Relaxed structures: UHg2

In UHg2, every Hg atom was replaced by Ga or Au. Each began in the structure of UHg2, and the atoms and the lattice relaxed within its symmetry.

UHg2 (P6/mmm), spin-polarized, relaxed in BEEF-vdW (VASP):
{"group": "P6/mmm", "cell": {"a": 5.253, "c": 3.089}, "sites": [["Hg", "2d", "1/3", "2/3", 0.5], ["U", "1a", 0, 0, 0]]}

UHg2 (P6/mmm), spin-polarized, relaxed in HISS (our DFT code):
{"group": "P6/mmm", "cell": {"a": 5.145, "c": 3.02}, "sites": [["Hg", "2d", "1/3", "2/3", 0.5], ["U", "1a", 0, 0, 0]]}

UGa2 (P6/mmm), spin-polarized, unstable to distortion according to a learned potential, relaxed in PBEsol (VASP) (doubtful: the cell's symmetry or starting geometry may have kept it from a lower structure):
{"group": "P6/mmm", "cell": {"a": 4.692, "c": 2.824}, "sites": [["Ga", "2d", "1/3", "2/3", 0.5], ["U", "1a", 0, 0, 0]]}

UGa2 (P6/mmm), spin-polarized, unstable to distortion according to a learned potential, relaxed in LDA (our DFT code) (doubtful: the cell's symmetry or starting geometry may have kept it from a lower structure):
{"group": "P6/mmm", "cell": {"a": 4.639, "c": 2.802}, "sites": [["Ga", "2d", "1/3", "2/3", 0.5], ["U", "1a", 0, 0, 0]]}

UGa2 (P6/mmm), spin-polarized, unstable to distortion according to a learned potential, relaxed in BEEF-vdW (VASP) (doubtful):
{"group": "P6/mmm", "cell": {"a": 4.776, "c": 2.989}, "sites": [["Ga", "2d", "1/3", "2/3", 0.5], ["U", "1a", 0, 0, 0]]}

UGa2 (P6/mmm), spin-polarized, unstable to distortion according to a learned potential, relaxed in r2SCAN (our DFT code) (doubtful):
{"group": "P6/mmm", "cell": {"a": 4.766, "c": 2.903}, "sites": [["Ga", "2d", "1/3", "2/3", 0.5], ["U", "1a", 0, 0, 0]]}

UAu2 (P6/mmm), spin-polarized, not the ground state, relaxed in PBEsol (VASP):
{"group": "P6/mmm", "cell": {"a": 4.783, "c": 2.931}, "sites": [["Au", "2d", "1/3", "2/3", 0.5], ["U", "1a", 0, 0, 0]]}

UAu2 (P6/mmm), spin-polarized, not the ground state, relaxed in LDA (our DFT code):
{"group": "P6/mmm", "cell": {"a": 4.754, "c": 2.899}, "sites": [["Au", "2d", "1/3", "2/3", 0.5], ["U", "1a", 0, 0, 0]]}

UAu2 (P6/mmm), spin-polarized, not the ground state, relaxed in BEEF-vdW (VASP) (doubtful):
{"group": "P6/mmm", "cell": {"a": 4.936, "c": 3.085}, "sites": [["Au", "2d", "1/3", "2/3", 0.5], ["U", "1a", 0, 0, 0]]}

UAu2 (P6/mmm), spin-polarized, not the ground state, relaxed in r2SCAN (our DFT code) (doubtful: it relaxed to a cell whose proportions differ from the given one's by over 8%):
{"group": "P6/mmm", "cell": {"a": 4.771, "c": 3.217}, "sites": [["Au", "2d", "1/3", "2/3", 0.5], ["U", "1a", 0, 0, 0]]}

UAu2 (P6/mmm), spin-polarized, not the ground state, relaxed in HISS (our DFT code) (doubtful: it relaxed to a cell whose proportions differ from the given one's by over 8%):
{"group": "P6/mmm", "cell": {"a": 4.764, "c": 3.242}, "sites": [["Au", "2d", "1/3", "2/3", 0.5], ["U", "1a", 0, 0, 0]]}

UAu2 (P6/mmm), spin-polarized, not the ground state, relaxed in HSE06 (our DFT code) (doubtful: it relaxed to a cell whose proportions differ from the given one's by over 8%):
{"group": "P6/mmm", "cell": {"a": 4.764, "c": 3.232}, "sites": [["Au", "2d", "1/3", "2/3", 0.5], ["U", "1a", 0, 0, 0]]}
